Relaxed structures: La5Y3Sb8

In La5Y3Sb8, one Y atom in 6 was replaced by Sc, Dy or Hf. All runs used one cell of 32 atoms, in which the atoms and the lattice relaxed.

Sc substituting for Y in La5Y3Sb8 (R-3m), 1 in 6, relaxed in r2SCAN:
{"group": "C2/m", "cell": {"a": 15.734, "b": 9.082, "c": 15.683, "beta": 109.53}, "sites": [["La", "2a", 0, 0, 0], ["La", "2d", 0, 0.5, 0.5], ["La", "4i", 0.2489, 0.5, 0.7464], ["La", "4i", 0.2496, 0, 0.7494], ["La", "8j", 0, 0.2495, 0.2507], ["Sb", "4i", 0.1247, 0, 0.3847], ["Sb", "4i", 0.1274, 0.5, 0.8806], ["Sb", "4i", 0.1295, 0, 0.8794], ["Sb", "4i", 0.1295, 0.5, 0.3796], ["Sb", "8j", 0.1221, 0.24, 0.6173], ["Sb", "8j", 0.1255, 0.2536, 0.1214], ["Sc", "2c", 0, 0, 0.5], ["Y", "2b", 0, 0.5, 0], ["Y", "4e", 0.25, 0.25, 0], ["Y", "4f", 0.25, 0.25, 0.5]]}

Sc substituting for Y in La5Y3Sb8 (R-3m), 1 in 6, relaxed in PBEsol:
{"group": "C2/m", "cell": {"a": 15.49, "b": 8.94, "c": 15.413, "beta": 109.57}, "sites": [["La", "2a", 0, 0, 0], ["La", "2d", 0, 0.5, 0.5], ["La", "4i", 0.2487, 0.5, 0.7459], ["La", "4i", 0.2496, 0, 0.7495], ["La", "8j", 0, 0.2496, 0.2506], ["Sb", "4i", 0.1245, 0, 0.385], ["Sb", "4i", 0.1275, 0.5, 0.8806], ["Sb", "4i", 0.1295, 0, 0.8794], ["Sb", "4i", 0.1296, 0.5, 0.3797], ["Sb", "8j", 0.1219, 0.2395, 0.617], ["Sb", "8j", 0.1256, 0.2535, 0.1214], ["Sc", "2c", 0, 0, 0.5], ["Y", "2b", 0, 0.5, 0], ["Y", "4e", 0.25, 0.25, 0], ["Y", "4f", 0.25, 0.25, 0.5]]}

Hf substituting for Y in La5Y3Sb8 (R-3m), 1 in 6, relaxed in r2SCAN:
{"group": "C2/m", "cell": {"a": 15.677, "b": 9.054, "c": 15.664, "beta": 109.52}, "sites": [["Hf", "2c", 0, 0, 0.5], ["La", "2a", 0, 0, 0], ["La", "2d", 0, 0.5, 0.5], ["La", "4i", 0.2485, 0.5, 0.7453], ["La", "4i", 0.2499, 0, 0.75], ["La", "8j", 0, 0.2501, 0.7502], ["Sb", "4i", 0.1227, 0, 0.3866], ["Sb", "4i", 0.1278, 0.5, 0.8802], ["Sb", "4i", 0.1294, 0, 0.8793], ["Sb", "4i", 0.1297, 0.5, 0.3798], ["Sb", "8j", 0.12, 0.2358, 0.6152], ["Sb", "8j", 0.126, 0.2528, 0.122], ["Y", "2b", 0, 0.5, 0], ["Y", "4e", 0.25, 0.25, 0], ["Y", "4f", 0.25, 0.25, 0.5]]}

Hf substituting for Y in La5Y3Sb8 (R-3m), 1 in 6, relaxed in PBEsol:
{"group": "C2/m", "cell": {"a": 15.446, "b": 8.922, "c": 15.404, "beta": 109.56}, "sites": [["Hf", "2c", 0, 0, 0.5], ["La", "2a", 0, 0, 0], ["La", "2d", 0, 0.5, 0.5], ["La", "4i", 0.2483, 0.5, 0.7447], ["La", "4i", 0.2499, 0, 0.75], ["La", "8j", 0.0001, 0.25, 0.7502], ["Sb", "4i", 0.1228, 0, 0.3863], ["Sb", "4i", 0.1278, 0.5, 0.8802], ["Sb", "4i", 0.1294, 0, 0.8794], ["Sb", "4i", 0.1296, 0.5, 0.3797], ["Sb", "8j", 0.1202, 0.2362, 0.6155], ["Sb", "8j", 0.126, 0.2527, 0.1219], ["Y", "2b", 0, 0.5, 0], ["Y", "4e", 0.25, 0.25, 0], ["Y", "4f", 0.25, 0.25, 0.5]]}
